Relaxed structures: Hg2Tl4SeS

In Hg2Tl4SeS, every S atom was replaced by O or Te. Each began in the structure of Hg2Tl4SeS, and the atoms and the lattice relaxed within its symmetry.

Hg2Tl4SeS (P2/m), relaxed in SG4 (VASP):
{"group": "P2/m", "cell": {"a": 6.977, "b": 4.224, "c": 8.092, "beta": 109.22}, "sites": [["Hg", "1a", 0, 0, 0], ["Hg", "1e", 0.5, 0.5, 0], ["S", "1g", 0.5, 0, 0.5], ["Se", "1f", 0, 0.5, 0.5], ["Tl", "2m", 0.256, 0, 0.7231], ["Tl", "2n", 0.2656, 0.5, 0.2814]]}

Hg2Tl4SeS (P2/m), relaxed in r2SCAN (VASP):
{"group": "P2/m", "cell": {"a": 7.671, "b": 4.404, "c": 8.007, "beta": 108.24}, "sites": [["Hg", "1a", 0, 0, 0], ["Hg", "1e", 0.5, 0.5, 0], ["S", "1g", 0.5, 0, 0.5], ["Se", "1f", 0, 0.5, 0.5], ["Tl", "2m", 0.246, 0, 0.7102], ["Tl", "2n", 0.2744, 0.5, 0.2929]]}

Hg2Tl4SeO (P2/m), unstable to distortion according to a learned potential, relaxed in SG4 (VASP):
{"group": "P2/m", "cell": {"a": 7.06, "b": 3.859, "c": 8.224, "beta": 104.04}, "sites": [["Hg", "1a", 0, 0, 0], ["Hg", "1e", 0.5, 0.5, 0], ["O", "1g", 0.5, 0, 0.5], ["Se", "1f", 0, 0.5, 0.5], ["Tl", "2m", 0.2771, 0, 0.6992], ["Tl", "2n", 0.3134, 0.5, 0.3185]]}

Hg2Tl4SeO (P2/m), unstable to distortion according to a learned potential, relaxed in r2SCAN (VASP) (doubtful: it relaxed to a cell whose proportions differ from the given one's by over 8%):
{"group": "P2/m", "cell": {"a": 7.034, "b": 3.889, "c": 8.998, "beta": 103.33}, "sites": [["Hg", "1a", 0, 0, 0], ["Hg", "1e", 0.5, 0.5, 0], ["O", "1g", 0.5, 0, 0.5], ["Se", "1f", 0, 0.5, 0.5], ["Tl", "2m", 0.2764, 0, 0.6871], ["Tl", "2n", 0.3164, 0.5, 0.329]]}

Hg2Tl4SeTe (P2/m), relaxed in r2SCAN (VASP):
{"group": "P2/m", "cell": {"a": 6.978, "b": 4.871, "c": 8.473, "beta": 113.64}, "sites": [["Hg", "1a", 0, 0, 0], ["Hg", "1f", 0, 0.5, 0.5], ["Se", "1e", 0.5, 0.5, 0], ["Te", "1g", 0.5, 0, 0.5], ["Tl", "2m", 0.2668, 0, 0.7686], ["Tl", "2n", 0.2623, 0.5, 0.2399]]}
